Hf2Zr3N5 (R-3m)

The starting structure is that of ZrN (Fm-3m), with 2/5 of the Zr replaced by Hf in one ordered arrangement.

Method
We optimised the atoms and lattice with plane-wave PBEsol in VASP, keeping the symmetry. For comparison we relaxed it with the machine-learned potential PET-OMAD-S.

Computing times, on virtual CPUs of a shared server
Method | k-points | One run
PBEsol (VASP) | 10×10×10 | 2.9 min on 6 CPUs
PET-OMAD-S | n/a | under 1 s on 1 CPU
One run is the wall time to compute the 10-atom cell from scratch, at fixed geometry with those k-points, plus any analysis of its bands, orbitals and charges, which differs between methods.

The density of states is a broadened average over interpolated bands, and can be 20% or more from the value at the Fermi level itself.

Structure
The crystal is trigonal (R-3m). Its primitive cell in POSCAR format:
Hf2Zr3N5
1.0
0 3.197 0
-2.7687 1.5985 0
0.9229 -1.5985 13.1269
N Zr Hf
5 3 2
Direct
0.5985 0.5985 0.7956
0.2013 0.2013 0.604
0.7987 0.7987 0.396
0.4015 0.4015 0.2044
0 0 0
0.5 0.5 0.5
0.6999 0.6999 0.0998
0.3001 0.3001 0.9002
0.8998 0.8998 0.6993
0.1002 0.1002 0.3007

Properties
Formation energy (eV/atom): PBEsol gives −1.981, PET-OMAD-S gives −1.969
Volume per atom (Å³): PBEsol gives 11.62, PET-OMAD-S gives 11.62
Bulk modulus (GPa): PET-OMAD-S gives 251
Density of states at E_F (states/eV per atom): PBEsol gives 0.34

It has no band gap in PBEsol, and the states at the Fermi level are mainly Zr d and Hf d.

Stability
At 0 K, PET-OMAD-S finds no imaginary vibration in a supercell of 40 atoms.